Relaxed structures: Mg2CdZn2O5

A uniaxial stress strained Mg2CdZn2O5 along [0001]. Positive strain is tensile. Indices refer to the conventional cell of the ordered crystal (R3m). The atoms and the rest of the lattice relaxed, so that the only stress is the imposed one.

Mg2CdZn2O5 (R3m), -3% uniaxial strain along [0001], relaxed in r2SCAN (VASP):
{"group": "R3m", "cell": {"a": 3.308, "c": 39.581}, "sites": [["Cd", "3a", 0, 0, 0.9987], ["Mg", "3a", 0, 0, 0.5962], ["Mg", "3a", 0, 0, 0.8023], ["O", "3a", 0, 0, 0.1494], ["O", "3a", 0, 0, 0.3562], ["O", "3a", 0, 0, 0.5471], ["O", "3a", 0, 0, 0.7531], ["O", "3a", 0, 0, 0.9432], ["Zn", "3a", 0, 0, 0.1987], ["Zn", "3a", 0, 0, 0.4051]]}

Mg2CdZn2O5 (R3m), -3% uniaxial strain along [0001], relaxed in PBEsol (VASP):
{"group": "R3m", "cell": {"a": 3.312, "c": 39.483}, "sites": [["Cd", "3a", 0, 0, 0.9987], ["Mg", "3a", 0, 0, 0.5966], ["Mg", "3a", 0, 0, 0.8024], ["O", "3a", 0, 0, 0.1494], ["O", "3a", 0, 0, 0.356], ["O", "3a", 0, 0, 0.547], ["O", "3a", 0, 0, 0.7528], ["O", "3a", 0, 0, 0.9434], ["Zn", "3a", 0, 0, 0.1988], ["Zn", "3a", 0, 0, 0.405]]}

Mg2CdZn2O5 (R3m), -1.5% uniaxial strain along [0001], relaxed in r2SCAN (VASP):
{"group": "R3m", "cell": {"a": 3.292, "c": 40.194}, "sites": [["Cd", "3a", 0, 0, 0.9983], ["Mg", "3a", 0, 0, 0.596], ["Mg", "3a", 0, 0, 0.802], ["O", "3a", 0, 0, 0.1497], ["O", "3a", 0, 0, 0.3564], ["O", "3a", 0, 0, 0.5474], ["O", "3a", 0, 0, 0.7534], ["O", "3a", 0, 0, 0.9435], ["Zn", "3a", 0, 0, 0.1984], ["Zn", "3a", 0, 0, 0.4047]]}

Mg2CdZn2O5 (R3m), -1.5% uniaxial strain along [0001], relaxed in PBEsol (VASP):
{"group": "R3m", "cell": {"a": 3.296, "c": 40.094}, "sites": [["Cd", "3a", 0, 0, 0.9984], ["Mg", "3a", 0, 0, 0.5963], ["Mg", "3a", 0, 0, 0.8021], ["O", "3a", 0, 0, 0.1497], ["O", "3a", 0, 0, 0.3562], ["O", "3a", 0, 0, 0.5474], ["O", "3a", 0, 0, 0.7531], ["O", "3a", 0, 0, 0.9437], ["Zn", "3a", 0, 0, 0.1985], ["Zn", "3a", 0, 0, 0.4046]]}

Mg2CdZn2O5 (R3m), +1.5% uniaxial strain along [0001], relaxed in r2SCAN (VASP):
{"group": "R3m", "cell": {"a": 3.263, "c": 41.418}, "sites": [["Cd", "3a", 0, 0, 0.0022], ["Mg", "3a", 0, 0, 0.1984], ["Mg", "3a", 0, 0, 0.4042], ["O", "3a", 0, 0, 0.0558], ["O", "3a", 0, 0, 0.2461], ["O", "3a", 0, 0, 0.4519], ["O", "3a", 0, 0, 0.6433], ["O", "3a", 0, 0, 0.8498], ["Zn", "3a", 0, 0, 0.5962], ["Zn", "3a", 0, 0, 0.8021]]}

Mg2CdZn2O5 (R3m), +1.5% uniaxial strain along [0001], relaxed in PBEsol (VASP):
{"group": "R3m", "cell": {"a": 3.267, "c": 41.315}, "sites": [["Cd", "3a", 0, 0, 0.9979], ["Mg", "3a", 0, 0, 0.596], ["Mg", "3a", 0, 0, 0.8016], ["O", "3a", 0, 0, 0.1502], ["O", "3a", 0, 0, 0.3566], ["O", "3a", 0, 0, 0.548], ["O", "3a", 0, 0, 0.7536], ["O", "3a", 0, 0, 0.9444], ["Zn", "3a", 0, 0, 0.1979], ["Zn", "3a", 0, 0, 0.4038]]}

Mg2CdZn2O5 (R3m), +3% uniaxial strain along [0001], relaxed in r2SCAN (VASP):
{"group": "R3m", "cell": {"a": 3.25, "c": 42.03}, "sites": [["Cd", "3a", 0, 0, 0.9977], ["Mg", "3a", 0, 0, 0.5955], ["Mg", "3a", 0, 0, 0.8014], ["O", "3a", 0, 0, 0.1504], ["O", "3a", 0, 0, 0.3569], ["O", "3a", 0, 0, 0.5483], ["O", "3a", 0, 0, 0.7541], ["O", "3a", 0, 0, 0.9445], ["Zn", "3a", 0, 0, 0.1976], ["Zn", "3a", 0, 0, 0.4036]]}

Mg2CdZn2O5 (R3m), +3% uniaxial strain along [0001], relaxed in PBEsol (VASP):
{"group": "R3m", "cell": {"a": 3.253, "c": 41.925}, "sites": [["Cd", "3a", 0, 0, 0.9977], ["Mg", "3a", 0, 0, 0.5958], ["Mg", "3a", 0, 0, 0.8014], ["O", "3a", 0, 0, 0.1505], ["O", "3a", 0, 0, 0.3567], ["O", "3a", 0, 0, 0.5482], ["O", "3a", 0, 0, 0.7538], ["O", "3a", 0, 0, 0.9447], ["Zn", "3a", 0, 0, 0.1977], ["Zn", "3a", 0, 0, 0.4035]]}

Mg2CdZn2O5 (R3m), +3% uniaxial strain along [0001], other dimensions held, relaxed in r2SCAN (VASP):
{"group": "R3m", "cell": {"a": 3.277, "c": 42.03}, "sites": [["Cd", "3a", 0, 0, 0.9979], ["Mg", "3a", 0, 0, 0.5957], ["Mg", "3a", 0, 0, 0.8014], ["O", "3a", 0, 0, 0.1503], ["O", "3a", 0, 0, 0.3568], ["O", "3a", 0, 0, 0.5481], ["O", "3a", 0, 0, 0.754], ["O", "3a", 0, 0, 0.9444], ["Zn", "3a", 0, 0, 0.1977], ["Zn", "3a", 0, 0, 0.4037]]}

Mg2CdZn2O5 (R3m), +3% uniaxial strain along [0001], other dimensions held, relaxed in PBEsol (VASP):
{"group": "R3m", "cell": {"a": 3.281, "c": 41.925}, "sites": [["Cd", "3a", 0, 0, 0.9979], ["Mg", "3a", 0, 0, 0.596], ["Mg", "3a", 0, 0, 0.8015], ["O", "3a", 0, 0, 0.1504], ["O", "3a", 0, 0, 0.3566], ["O", "3a", 0, 0, 0.5481], ["O", "3a", 0, 0, 0.7536], ["O", "3a", 0, 0, 0.9447], ["Zn", "3a", 0, 0, 0.1978], ["Zn", "3a", 0, 0, 0.4035]]}
